Relaxed structures: W2VReS8

In W2VReS8, a fraction x of the W atoms was replaced by Mo. Every composition used one cell of 12 atoms with 2 of these sites, and the atoms and the lattice relaxed.

W2VReS8 (Imm2), relaxed in r2SCAN+D3(BJ) (our DFT code):
{"group": "Imm2", "cell": {"a": 3.139, "b": 24.656, "c": 5.447}, "sites": [["Re", "2b", 0, 0.5, 0.3348], ["S", "4d", 0, 0.0612, 0.6618], ["S", "4d", 0, 0.1863, 0.3336], ["S", "4d", 0, 0.3137, 0.3335], ["S", "4d", 0, 0.439, 0.6702], ["V", "2a", 0, 0, 0.3335], ["W", "4d", 0, 0.25, 0.6668]]}

W2VReS8 (Imm2), relaxed in rVV10 (VASP):
{"group": "Imm2", "cell": {"a": 3.191, "b": 24.779, "c": 5.534}, "sites": [["Re", "2b", 0, 0.5, 0.6651], ["S", "4d", 0, 0.0619, 0.3387], ["S", "4d", 0, 0.1856, 0.6663], ["S", "4d", 0, 0.3144, 0.6665], ["S", "4d", 0, 0.4384, 0.3293], ["V", "2a", 0, 0, 0.6668], ["W", "4d", 0, 0.25, 0.3332]]}

MoWVReS8 (Cm), relaxed in rVV10 (VASP):
{"group": "Cm", "cell": {"a": 25.352, "b": 3.19, "c": 5.534, "beta": 102.6}, "sites": [["Mo", "2a", 0.25, 0.5, 0.082], ["Re", "2a", 0, 0.5, 0.1651], ["S", "2a", 0.0617, 0.5, 0.891], ["S", "2a", 0.062, 0, 0.4007], ["S", "2a", 0.1857, 0, 0.8519], ["S", "2a", 0.1858, 0.5, 0.3524], ["S", "2a", 0.3142, 0.5, 0.4806], ["S", "2a", 0.3143, 0, 0.9805], ["S", "2a", 0.438, 0.5, 0.2768], ["S", "2a", 0.4383, 0, 0.7678], ["V", "2a", 0.5, 0.5, 0.6669], ["W", "2a", 0.25, 0, 0.5843]]}
